Relaxed structures: SrIrGe2

In SrIrGe2, one Sr atom in 8 was replaced by Na or Ca. All runs used one cell of 32 atoms, in which the atoms and the lattice relaxed.

SrIrGe2 (C2/c), relaxed in r2SCAN:
{"group": "C2/c", "cell": {"a": 4.53, "b": 17.421, "c": 4.318, "beta": 90.04}, "sites": [["Ge", "4e", 0, 0.2485, 0.25], ["Ge", "4e", 0, 0.4576, 0.75], ["Ir", "4e", 0, 0.3187, 0.75], ["Sr", "4e", 0, 0.1063, 0.75]]}

SrIrGe2 (C2/c), relaxed in PBEsol:
{"group": "C2/c", "cell": {"a": 4.479, "b": 17.376, "c": 4.295, "beta": 90.05}, "sites": [["Ge", "4e", 0, 0.2483, 0.25], ["Ge", "4e", 0, 0.458, 0.75], ["Ir", "4e", 0, 0.3192, 0.75], ["Sr", "4e", 0, 0.1066, 0.75]]}

SrIrGe2 (C2/c), relaxed in HSE06:
{"group": "C2/c", "cell": {"a": 4.522, "b": 17.43, "c": 4.301, "beta": 90.07}, "sites": [["Ge", "4e", 0, 0.2484, 0.25], ["Ge", "4e", 0, 0.4573, 0.75], ["Ir", "4e", 0, 0.3187, 0.75], ["Sr", "4e", 0, 0.1068, 0.75]]}

SrIrGe2 (C2/c), relaxed in HISS:
{"group": "C2/c", "cell": {"a": 4.517, "b": 17.343, "c": 4.274, "beta": 90.06}, "sites": [["Ge", "4e", 0, 0.2482, 0.25], ["Ge", "4e", 0, 0.4576, 0.75], ["Ir", "4e", 0, 0.3189, 0.75], ["Sr", "4e", 0, 0.1071, 0.75]]}

Na substituting for Sr in SrIrGe2 (C2/c), 1 in 8, relaxed in r2SCAN:
32
Lattice="-9.0317 0 -0.0044 4.5116 0 -8.5941 2.2601 -8.7052 4.2993" pbc="T T T"
Ge -2.262 -0.726 -7.523
Ge 2.254 -0.717 -7.521
Ir 0.011 -5.554 -5.395
Ir 4.502 -5.557 -5.378
Ge -2.26 -4.384 -5.376
Ge 2.256 -4.404 -5.391
Sr -4.518 -1.836 -5.368
Sr -0.003 -1.849 -5.373
Sr -2.254 -6.858 -3.228
Sr 2.251 -6.858 -3.219
Ge -4.517 -4.33 -3.226
Ge -0.002 -4.337 -3.224
Ir -2.258 -3.165 -3.22
Ir 2.255 -3.165 -3.227
Ge -6.787 -0.744 -3.23
Ge -2.248 -0.744 -3.221
Ge -0.031 -7.966 -1.051
Ge 4.546 -7.966 -1.053
Ir -4.505 -5.557 -1.069
Ir -0.014 -5.554 -1.052
Ge -2.259 -4.404 -1.056
Ge 2.257 -4.384 -1.072
Sr -4.517 -1.836 -1.084
Sr 0 -1.849 -1.074
Sr 2.258 -6.855 1.076
Na -2.257 -6.831 1.073
Ge -4.505 -4.319 1.064
Ge -0.01 -4.319 1.083
Ir -6.773 -3.149 1.071
Ir -2.257 -3.136 1.073
Ge -4.484 -7.966 3.198
Ge -0.029 -7.966 3.204

Na substituting for Sr in SrIrGe2 (C2/c), 1 in 8, relaxed in PBEsol:
32
Lattice="-8.9342 0 -0.0029 4.4644 0 -8.5601 2.2349 -8.6848 4.2815" pbc="T T T"
Ge -2.236 -0.715 -7.492
Ge 2.231 -0.706 -7.491
Ir 4.456 -5.551 -5.36
Ir 0.01 -5.548 -5.371
Ge -2.235 -4.378 -5.357
Ge 2.233 -4.389 -5.368
Sr -0.001 -1.85 -5.351
Sr -4.469 -1.838 -5.345
Sr -2.23 -6.835 -3.217
Sr 2.228 -6.835 -3.205
Ge -4.468 -4.322 -3.212
Ge -0.001 -4.325 -3.211
Ir -2.235 -3.151 -3.21
Ir 2.232 -3.151 -3.211
Ge -6.719 -0.739 -3.214
Ge -2.218 -0.739 -3.21
Ge -0.028 -7.955 -1.051
Ge 4.496 -7.955 -1.051
Ir -4.458 -5.551 -1.061
Ir -0.012 -5.548 -1.05
Ge -2.235 -4.389 -1.054
Ge 2.233 -4.378 -1.064
Sr -0.001 -1.85 -1.07
Sr -4.467 -1.838 -1.079
Na -2.233 -6.821 1.069
Sr 2.234 -6.835 1.071
Ge -4.459 -4.304 1.062
Ge -0.007 -4.304 1.077
Ir -6.7 -3.13 1.068
Ir -2.233 -3.118 1.069
Ge -4.438 -7.955 3.19
Ge -0.028 -7.955 3.193

Na substituting for Sr in SrIrGe2 (C2/c), 1 in 8, relaxed in HSE06:
32
Lattice="-9.0279 0 -0.004 4.5101 0 -8.5356 2.2589 -8.7278 4.2698" pbc="T T T"
Ge -2.26 -0.724 -7.471
Ge 2.254 -0.721 -7.469
Ir 0.011 -5.57 -5.363
Ir 4.499 -5.574 -5.35
Ge 2.255 -4.423 -5.352
Ge -2.259 -4.402 -5.345
Sr -0.002 -1.862 -5.334
Sr -4.517 -1.849 -5.33
Sr -2.253 -6.869 -3.214
Sr 2.251 -6.869 -3.19
Ge -4.515 -4.342 -3.204
Ge -0.001 -4.345 -3.202
Ir -2.259 -3.177 -3.202
Ir 2.256 -3.177 -3.201
Ge -6.786 -0.757 -3.208
Ge -2.245 -0.757 -3.199
Ir -4.502 -5.574 -1.053
Ge -2.258 -4.423 -1.051
Ge 2.257 -4.402 -1.058
Sr -0.001 -1.862 -1.069
Sr -4.514 -1.849 -1.078
Ge -0.039 -7.981 -1.044
Ge 4.553 -7.983 -1.047
Ir -0.014 -5.57 -1.04
Sr 2.257 -6.87 1.068
Na -2.256 -6.838 1.066
Ge -4.507 -4.313 1.058
Ge -0.006 -4.313 1.074
Ir -6.77 -3.145 1.064
Ir -2.256 -3.14 1.066
Ge -4.474 -7.981 3.177
Ge -0.039 -7.983 3.183

Na substituting for Sr in SrIrGe2 (C2/c), 1 in 8, relaxed in HISS:
32
Lattice="-9.0334 0 -0.0015 4.5152 0 -8.4275 2.2591 -8.7219 4.2145" pbc="T T T"
Ge -2.26 -0.714 -7.375
Ge 2.257 -0.71 -7.374
Ir 0.013 -5.573 -5.303
Ir 4.503 -5.577 -5.294
Ge -2.26 -4.405 -5.278
Ge 2.258 -4.429 -5.289
Sr -4.518 -1.856 -5.257
Sr -0.001 -1.867 -5.262
Sr -2.255 -6.854 -3.17
Sr 2.254 -6.854 -3.151
Ge -4.517 -4.346 -3.161
Ge -0.001 -4.347 -3.161
Ir -2.26 -3.174 -3.158
Ir 2.259 -3.174 -3.163
Ge -6.79 -0.756 -3.166
Ge -2.244 -0.756 -3.157
Sr -4.517 -1.856 -1.066
Sr 0 -1.867 -1.059
Ge -0.039 -7.98 -1.033
Ge 4.556 -7.982 -1.036
Ir -4.504 -5.577 -1.027
Ir -0.014 -5.573 -1.018
Ge -2.259 -4.429 -1.032
Ge 2.259 -4.405 -1.043
Ge -4.511 -4.287 1.047
Sr 2.259 -6.861 1.054
Na -2.258 -6.838 1.053
Ge -0.005 -4.287 1.059
Ir -6.775 -3.13 1.052
Ir -2.258 -3.123 1.053
Ge -4.477 -7.98 3.14
Ge -0.039 -7.982 3.144

Ca substituting for Sr in SrIrGe2 (C2/c), 1 in 8, relaxed in r2SCAN:
32
Lattice="-9.0238 0 -0.0038 4.5083 0 -8.6075 2.2578 -8.7103 4.3056" pbc="T T T"
Ge -2.259 -0.74 -7.534
Ge 2.253 -0.73 -7.532
Ir 0.012 -5.563 -5.398
Ir 4.495 -5.561 -5.391
Ge -2.257 -4.388 -5.379
Ge 2.253 -4.388 -5.385
Sr -4.513 -1.849 -5.382
Sr -0.004 -1.849 -5.375
Sr -2.255 -6.866 -3.238
Sr 2.253 -6.866 -3.219
Ge -4.513 -4.339 -3.23
Ge -0.001 -4.343 -3.229
Ir -2.257 -3.158 -3.227
Ir 2.254 -3.158 -3.23
Ge -6.751 -0.733 -3.234
Ge -2.276 -0.733 -3.226
Ge -0.039 -7.973 -1.05
Ge 4.549 -7.97 -1.051
Ir -4.497 -5.561 -1.066
Ir -0.015 -5.563 -1.059
Ge -2.255 -4.388 -1.072
Ge 2.255 -4.388 -1.078
Sr -4.514 -1.849 -1.078
Sr 0.001 -1.849 -1.082
Sr 2.256 -6.86 1.077
Ca -2.255 -6.792 1.075
Ge -4.505 -4.328 1.073
Ge -0.006 -4.328 1.077
Ir -6.767 -3.161 1.073
Ir -2.255 -3.15 1.075
Ge -4.472 -7.973 3.201
Ge -0.036 -7.97 3.205

Ca substituting for Sr in SrIrGe2 (C2/c), 1 in 8, relaxed in PBEsol:
32
Lattice="-8.9237 0 -0.0043 4.4578 0 -8.5636 2.233 -8.6898 4.2839" pbc="T T T"
Ge -2.234 -0.728 -7.496
Ge 2.227 -0.719 -7.494
Ir 0.011 -5.558 -5.371
Ir 4.446 -5.556 -5.366
Ge -2.233 -4.381 -5.355
Ge 2.227 -4.377 -5.358
Sr -4.463 -1.851 -5.355
Sr -0.004 -1.849 -5.347
Sr -2.231 -6.844 -3.223
Sr 2.228 -6.844 -3.202
Ge -4.463 -4.33 -3.214
Ge -0.002 -4.332 -3.212
Ir -2.232 -3.145 -3.212
Ir 2.229 -3.145 -3.212
Ge -6.677 -0.729 -3.217
Ge -2.25 -0.729 -3.211
Ir -4.449 -5.556 -1.059
Ir -0.014 -5.558 -1.054
Ge -2.23 -4.377 -1.067
Ge 2.23 -4.381 -1.07
Sr -4.463 -1.851 -1.074
Sr 0.001 -1.849 -1.078
Ge -0.041 -7.961 -1.048
Ge 4.501 -7.959 -1.047
Ca -2.23 -6.771 1.07
Sr 2.231 -6.841 1.072
Ge -4.457 -4.31 1.068
Ge -0.004 -4.31 1.071
Ir -6.692 -3.14 1.068
Ir -2.23 -3.131 1.07
Ge -4.42 -7.961 3.187
Ge -0.038 -7.959 3.191

Ca substituting for Sr in SrIrGe2 (C2/c), 1 in 8, relaxed in HSE06:
32
Lattice="-9.0095 0 -0.0058 4.4992 0 -8.5736 2.2551 -8.7166 4.2897" pbc="T T T"
Ge -2.257 -0.742 -7.506
Ge 2.247 -0.733 -7.503
Ir 0.012 -5.567 -5.383
Ir 4.487 -5.566 -5.369
Ge -2.254 -4.394 -5.361
Ge 2.248 -4.393 -5.364
Sr -4.506 -1.859 -5.362
Sr -0.005 -1.859 -5.353
Sr -2.252 -6.861 -3.226
Sr 2.247 -6.861 -3.206
Ge -4.507 -4.341 -3.219
Ge -0.002 -4.349 -3.216
Ir -2.253 -3.163 -3.216
Ir 2.249 -3.163 -3.217
Ge -6.742 -0.743 -3.224
Ge -2.272 -0.743 -3.215
Ir -4.491 -5.566 -1.063
Ge -2.252 -4.393 -1.068
Ge 2.25 -4.394 -1.071
Sr -4.507 -1.859 -1.076
Sr 0.001 -1.859 -1.079
Ge -0.037 -7.974 -1.049
Ge 4.54 -7.972 -1.05
Ir -0.016 -5.567 -1.05
Sr 2.253 -6.858 1.074
Ca -2.252 -6.789 1.071
Ge -4.499 -4.322 1.066
Ge -0.005 -4.322 1.075
Ir -6.756 -3.158 1.068
Ir -2.252 -3.149 1.071
Ge -4.466 -7.974 3.19
Ge -0.034 -7.972 3.197

Ca substituting for Sr in SrIrGe2 (C2/c), 1 in 8, relaxed in HISS:
32
Lattice="-8.9984 0 -0.0043 4.4951 0 -8.5149 2.2517 -8.6837 4.2596" pbc="T T T"
Ge -2.253 -0.735 -7.454
Ge 2.246 -0.726 -7.451
Ir 0.013 -5.548 -5.351
Ir 4.482 -5.547 -5.333
Ge -2.25 -4.379 -5.325
Ge 2.246 -4.379 -5.328
Sr -4.5 -1.857 -5.323
Sr -0.005 -1.857 -5.314
Sr -2.248 -6.829 -3.203
Sr 2.245 -6.829 -3.185
Ge -4.501 -4.325 -3.196
Ge -0.002 -4.337 -3.194
Ir -2.249 -3.152 -3.193
Ir 2.246 -3.152 -3.195
Ge -6.735 -0.739 -3.201
Ge -2.267 -0.739 -3.191
Ir -4.485 -5.547 -1.054
Ge -2.249 -4.379 -1.059
Ge 2.247 -4.379 -1.063
Sr -4.502 -1.857 -1.069
Sr 0.002 -1.857 -1.073
Ge -0.034 -7.947 -1.044
Ge 4.531 -7.945 -1.046
Ir -0.016 -5.548 -1.037
Ca -2.249 -6.756 1.064
Sr 2.25 -6.828 1.066
Ge -4.494 -4.299 1.057
Ge -0.004 -4.299 1.07
Ir -6.748 -3.142 1.061
Ir -2.249 -3.133 1.064
Ge -4.464 -7.947 3.171
Ge -0.031 -7.945 3.178
